Relaxed structures: Ca4MgS5

In Ca4MgS5, a fraction x of the S atoms was replaced by Te. Every composition used one cell of 10 atoms with 5 of these sites, and the atoms and the lattice relaxed.

Ca4MgS5 (Immm), relaxed in r2SCAN (VASP):
{"group": "Immm", "cell": {"a": 3.953, "b": 5.642, "c": 19.809}, "sites": [["Ca", "4i", 0, 0, 0.1968], ["Ca", "4i", 0, 0, 0.4019], ["Mg", "2a", 0, 0, 0], ["S", "2d", 0, 0.5, 0], ["S", "4j", 0, 0.5, 0.2009], ["S", "4j", 0, 0.5, 0.4084]]}

Ca4MgS5 (Immm), relaxed in PBEsol (VASP):
{"group": "Immm", "cell": {"a": 3.916, "b": 5.582, "c": 19.605}, "sites": [["Ca", "4i", 0, 0, 0.1969], ["Ca", "4i", 0, 0, 0.4017], ["Mg", "2a", 0, 0, 0], ["S", "2d", 0, 0.5, 0], ["S", "4j", 0, 0.5, 0.2009], ["S", "4j", 0, 0.5, 0.408]]}

Ca4MgS5 (Immm), relaxed in mBEEF (VASP):
{"group": "Immm", "cell": {"a": 3.981, "b": 5.69, "c": 19.898}, "sites": [["Ca", "4i", 0, 0, 0.1965], ["Ca", "4i", 0, 0, 0.4024], ["Mg", "2a", 0, 0, 0], ["S", "2d", 0, 0.5, 0], ["S", "4j", 0, 0.5, 0.2008], ["S", "4j", 0, 0.5, 0.4093]]}

Ca4MgS5 (Immm), relaxed in optB88-vdW (SIESTA):
{"group": "Immm", "cell": {"a": 3.962, "b": 5.643, "c": 19.822}, "sites": [["Ca", "4i", 0, 0, 0.197], ["Ca", "4i", 0, 0, 0.4018], ["Mg", "2a", 0, 0, 0], ["S", "2d", 0, 0.5, 0], ["S", "4j", 0, 0.5, 0.2008], ["S", "4j", 0, 0.5, 0.4075]]}

Ca4MgTeS4 (Immm), unstable to distortion according to a learned potential, relaxed in PBEsol (VASP):
{"group": "Immm", "cell": {"a": 4.036, "b": 5.672, "c": 20.16}, "sites": [["Ca", "4i", 0, 0, 0.1951], ["Ca", "4i", 0, 0, 0.389], ["Mg", "2a", 0, 0, 0], ["S", "4j", 0, 0.5, 0.2058], ["S", "4j", 0, 0.5, 0.4042], ["Te", "2d", 0, 0.5, 0]]}

Ca4MgTeS4 (Immm), unstable to distortion according to a learned potential, relaxed in mBEEF (VASP):
{"group": "Immm", "cell": {"a": 4.108, "b": 5.753, "c": 20.517}, "sites": [["Ca", "4i", 0, 0, 0.1948], ["Ca", "4i", 0, 0, 0.3895], ["Mg", "2a", 0, 0, 0], ["S", "4j", 0, 0.5, 0.2055], ["S", "4j", 0, 0.5, 0.4047], ["Te", "2d", 0, 0.5, 0]]}

Ca4MgTeS4 (Immm), unstable to distortion according to a learned potential, relaxed in optB88-vdW (SIESTA):
{"group": "Immm", "cell": {"a": 4.088, "b": 5.736, "c": 20.402}, "sites": [["Ca", "4i", 0, 0, 0.1953], ["Ca", "4i", 0, 0, 0.3891], ["Mg", "2a", 0, 0, 0], ["S", "4j", 0, 0.5, 0.2056], ["S", "4j", 0, 0.5, 0.4034], ["Te", "2d", 0, 0.5, 0]]}

Ca4MgTe3S2 (Imm2), unstable to distortion according to a learned potential, relaxed in r2SCAN (VASP):
{"group": "Imm2", "cell": {"a": 4.211, "b": 6.178, "c": 21.336}, "sites": [["Ca", "2a", 0, 0, 0.2129], ["Ca", "2a", 0, 0, 0.4012], ["Ca", "2a", 0, 0, 0.5824], ["Ca", "2a", 0, 0, 0.8011], ["Mg", "2a", 0, 0, 0.0032], ["S", "2b", 0, 0.5, 0.804], ["S", "2b", 0, 0.5, 0.9944], ["Te", "2b", 0, 0.5, 0.1961], ["Te", "2b", 0, 0.5, 0.4087], ["Te", "2b", 0, 0.5, 0.5961]]}

Ca4MgTe3S2 (Imm2), unstable to distortion according to a learned potential, relaxed in PBEsol (VASP):
{"group": "Imm2", "cell": {"a": 4.166, "b": 6.092, "c": 21.1}, "sites": [["Ca", "2a", 0, 0, 0.2135], ["Ca", "2a", 0, 0, 0.4008], ["Ca", "2a", 0, 0, 0.5818], ["Ca", "2a", 0, 0, 0.8006], ["Mg", "2a", 0, 0, 0.0036], ["S", "2b", 0, 0.5, 0.8042], ["S", "2b", 0, 0.5, 0.994], ["Te", "2b", 0, 0.5, 0.1953], ["Te", "2b", 0, 0.5, 0.4084], ["Te", "2b", 0, 0.5, 0.5976]]}

Ca4MgTe3S2 (Imm2), unstable to distortion according to a learned potential, relaxed in mBEEF (VASP):
{"group": "Imm2", "cell": {"a": 4.226, "b": 6.235, "c": 21.467}, "sites": [["Ca", "2a", 0, 0, 0.2128], ["Ca", "2a", 0, 0, 0.4016], ["Ca", "2a", 0, 0, 0.5818], ["Ca", "2a", 0, 0, 0.8017], ["Mg", "2a", 0, 0, 0.0031], ["S", "2b", 0, 0.5, 0.8039], ["S", "2b", 0, 0.5, 0.9942], ["Te", "2b", 0, 0.5, 0.1964], ["Te", "2b", 0, 0.5, 0.4098], ["Te", "2b", 0, 0.5, 0.5945]]}

Ca4MgTe3S2 (Imm2), unstable to distortion according to a learned potential, relaxed in optB88-vdW (SIESTA):
{"group": "Imm2", "cell": {"a": 4.221, "b": 6.154, "c": 21.363}, "sites": [["Ca", "2a", 0, 0, 0.2137], ["Ca", "2a", 0, 0, 0.401], ["Ca", "2a", 0, 0, 0.582], ["Ca", "2a", 0, 0, 0.8004], ["Mg", "2a", 0, 0, 0.0035], ["S", "2b", 0, 0.5, 0.8042], ["S", "2b", 0, 0.5, 0.9942], ["Te", "2b", 0, 0.5, 0.1957], ["Te", "2b", 0, 0.5, 0.4077], ["Te", "2b", 0, 0.5, 0.5976]]}

Ca4MgTe4S (Immm), unstable to distortion according to a learned potential, relaxed in r2SCAN (VASP):
{"group": "Immm", "cell": {"a": 4.292, "b": 6.303, "c": 21.888}, "sites": [["Ca", "4i", 0, 0, 0.1996], ["Ca", "4i", 0, 0, 0.4135], ["Mg", "2a", 0, 0, 0], ["S", "2d", 0, 0.5, 0], ["Te", "4j", 0, 0.5, 0.1956], ["Te", "4j", 0, 0.5, 0.4091]]}

Ca4MgTe4S (Immm), unstable to distortion according to a learned potential, relaxed in PBEsol (VASP):
{"group": "Immm", "cell": {"a": 4.244, "b": 6.214, "c": 21.637}, "sites": [["Ca", "4i", 0, 0, 0.2], ["Ca", "4i", 0, 0, 0.4135], ["Mg", "2a", 0, 0, 0], ["S", "2d", 0, 0.5, 0], ["Te", "4j", 0, 0.5, 0.1952], ["Te", "4j", 0, 0.5, 0.4083]]}

Ca4MgTe4S (Immm), unstable to distortion according to a learned potential, relaxed in mBEEF (VASP):
{"group": "Immm", "cell": {"a": 4.306, "b": 6.358, "c": 22.046}, "sites": [["Ca", "4i", 0, 0, 0.199], ["Ca", "4i", 0, 0, 0.4141], ["Mg", "2a", 0, 0, 0], ["S", "2d", 0, 0.5, 0], ["Te", "4j", 0, 0.5, 0.1957], ["Te", "4j", 0, 0.5, 0.4106]]}

Ca4MgTe4S (Immm), unstable to distortion according to a learned potential, relaxed in optB88-vdW (SIESTA):
{"group": "Immm", "cell": {"a": 4.303, "b": 6.281, "c": 21.891}, "sites": [["Ca", "4i", 0, 0, 0.2003], ["Ca", "4i", 0, 0, 0.4134], ["Mg", "2a", 0, 0, 0], ["S", "2d", 0, 0.5, 0], ["Te", "4j", 0, 0.5, 0.1953], ["Te", "4j", 0, 0.5, 0.4079]]}

Ca4MgTe5 (Immm), relaxed in r2SCAN (VASP):
{"group": "Immm", "cell": {"a": 4.444, "b": 6.337, "c": 22.281}, "sites": [["Ca", "4i", 0, 0, 0.1968], ["Ca", "4i", 0, 0, 0.401], ["Mg", "2a", 0, 0, 0], ["Te", "2d", 0, 0.5, 0], ["Te", "4j", 0, 0.5, 0.201], ["Te", "4j", 0, 0.5, 0.4078]]}

Ca4MgTe5 (Immm), relaxed in PBEsol (VASP):
{"group": "Immm", "cell": {"a": 4.391, "b": 6.251, "c": 21.998}, "sites": [["Ca", "4i", 0, 0, 0.1968], ["Ca", "4i", 0, 0, 0.4007], ["Mg", "2a", 0, 0, 0], ["Te", "2d", 0, 0.5, 0], ["Te", "4j", 0, 0.5, 0.2012], ["Te", "4j", 0, 0.5, 0.4075]]}

Ca4MgTe5 (Immm), relaxed in mBEEF (VASP):
{"group": "Immm", "cell": {"a": 4.463, "b": 6.386, "c": 22.411}, "sites": [["Ca", "4i", 0, 0, 0.1957], ["Ca", "4i", 0, 0, 0.4016], ["Mg", "2a", 0, 0, 0], ["Te", "2d", 0, 0.5, 0], ["Te", "4j", 0, 0.5, 0.2011], ["Te", "4j", 0, 0.5, 0.4092]]}

Ca4MgTe5 (Immm), relaxed in optB88-vdW (SIESTA):
{"group": "Immm", "cell": {"a": 4.451, "b": 6.327, "c": 22.276}, "sites": [["Ca", "4i", 0, 0, 0.1973], ["Ca", "4i", 0, 0, 0.4008], ["Mg", "2a", 0, 0, 0], ["Te", "2d", 0, 0.5, 0], ["Te", "4j", 0, 0.5, 0.2008], ["Te", "4j", 0, 0.5, 0.4065]]}
